Relaxed structures: Nb2W6Mo3

Films of Nb2W6Mo3 were cut with (100) or (110) faces. Each has the bulk's composition, and bare surfaces. Indices refer to the conventional cell of the ordered crystal (C2/m). The in-plane lattice was held at the bulk's, and all atoms relaxed.

The (100) surface of Nb2W6Mo3 (C2/m), 14.2 Å film, relaxed in r2SCAN:
11
Lattice="4.4888 0 0 0 2.7624 0 0 0 25.9425" pbc="T T F"
W 0 2.746 6.63
Mo 2.244 0.923 7.687
W 0 1.913 9.006
W 2.244 0.036 10.281
Nb 0 0.961 11.642
Mo 2.244 1.835 12.971
Nb 0 2.709 14.301
W 2.244 0.871 15.662
W 0 1.757 16.937
Mo 2.244 2.747 18.255
W 0 0.924 19.312

The (100) surface of Nb2W6Mo3 (C2/m), 14.2 Å film, relaxed in PBEsol:
11
Lattice="4.4687 0 0 0 2.7451 0 0 0 25.9425" pbc="T T F"
W 0 2.727 6.671
Mo 2.234 0.915 7.723
W 0 1.893 9.04
W 2.234 0.035 10.308
Nb 0 0.951 11.655
Mo 2.234 1.824 12.971
Nb 0 2.696 14.288
W 2.234 0.867 15.635
W 0 1.755 16.903
Mo 2.234 2.732 18.219
W 0 0.92 19.272
